Relaxed structures: BaTiO3

Biaxial strain was applied to BaTiO3 in the (010) plane. Positive strain is tensile. The atoms and the rest of the lattice relaxed, so that the only stress is the imposed one.

BaTiO3 (Amm2), -1.5% biaxial strain in the (010) plane, relaxed in PBE (VASP):
{"group": "Amm2", "cell": {"a": 3.922, "b": 5.845, "c": 5.771}, "sites": [["Ba", "2a", 0, 0, 0.006], ["O", "2a", 0, 0, 0.4835], ["O", "4e", 0.5, 0.2406, 0.7337], ["Ti", "2b", 0.5, 0, 0.5231]]}

BaTiO3 (Amm2), -3% biaxial strain in the (010) plane, relaxed in PBE (VASP):
{"group": "Amm2", "cell": {"a": 3.863, "b": 5.888, "c": 5.684}, "sites": [["Ba", "2a", 0, 0, 0.0048], ["O", "2a", 0, 0, 0.4825], ["O", "4e", 0.5, 0.2403, 0.7356], ["Ti", "2b", 0.5, 0, 0.5215]]}

BaTiO3 (Amm2), -4.5% biaxial strain in the (010) plane, relaxed in PBE (VASP):
{"group": "Amm2", "cell": {"a": 3.803, "b": 5.938, "c": 5.596}, "sites": [["Ba", "2a", 0, 0, 0.0039], ["O", "2a", 0, 0, 0.4811], ["O", "4e", 0.5, 0.2399, 0.7373], ["Ti", "2b", 0.5, 0, 0.5204]]}

BaTiO3 (Amm2), -4.5% biaxial strain in the (010) plane, other dimensions held, relaxed in PBE (VASP):
{"group": "Amm2", "cell": {"a": 3.803, "b": 5.808, "c": 5.596}, "sites": [["Ba", "2a", 0, 0, 0.0024], ["O", "2a", 0, 0, 0.4837], ["O", "4e", 0.5, 0.2433, 0.7387], ["Ti", "2b", 0.5, 0, 0.5165]]}
